Crystal record: HfNbZr4Ti2Si8 (Pm)

This crystal was built from HfZr2TiSi4 (Pm; itself made from TiSi by substitution) by replacing 50% of the Hf by Nb in an ordered pattern.

The geometry is from PBE (VASP, 450 eV cutoff) under symmetry constraints. Single-point runs followed with LAK (VASP). Values from the machine-learned potential PET-OMAD-S follow a separate relaxation.

Computing times, on virtual CPUs of a shared server
Method | k-points | One run
PBE (VASP) | 5×9×3 | 3 min on 6 CPUs
LAK (VASP) | 5×9×3 | 4.6 min on 6 CPUs
PET-OMAD-S | n/a | under 1 s on 1 CPU
One run is the wall time to compute the 16-atom cell from scratch, at fixed geometry with those k-points, plus any analysis of its bands, orbitals and charges, which differs between methods.

The density of states is a broadened average over interpolated bands, and can be 20% or more from the value at the Fermi level itself.

Property | PBE | PET-OMAD-S | LAK
Formation energy (eV/atom) | −0.827 | −0.916 | n/a
Volume per atom (Å³) | 16.70 | 16.25 | n/a
Bulk modulus (GPa) | n/a | 144 | n/a
Density of states within 0.4 eV of E_F (states/eV per atom) | 0.38 | n/a | 0.33

It has no band gap in PBE, and the states at the Fermi level are mainly Ti d and Zr d.

At 0 K, PET-OMAD-S finds no imaginary vibration in a supercell of 64 atoms. Its PBE energy of mixing from HfZr2TiSi4 and NbZr2TiSi4 in the Pm structure is −4 meV/atom.

The crystal is monoclinic (Pm). Its primitive cell in extended XYZ format, in Å:
16
Lattice="-0.0473 0 -6.8433 0 3.749 0 10.4123 0 -0.0167" pbc="T T T"
Si 4.533 0 -3.799
Si 0.628 1.874 -3.094
Si 1.87 1.874 -6.519
Si 3.362 0 -0.262
Si 9.541 0 -3.661
Si 6.013 1.874 -3.227
Si 7.017 1.874 -6.526
Si 8.487 0 -0.352
Ti 7.12 0 -4.685
Ti 8.411 1.874 -2.206
Zr 1.912 0 -4.589
Zr 3.284 1.874 -2.245
Zr 0.644 0 -1.164
Zr 9.678 1.874 -5.633
Nb 4.55 1.874 -5.663
Hf 5.87 0 -1.255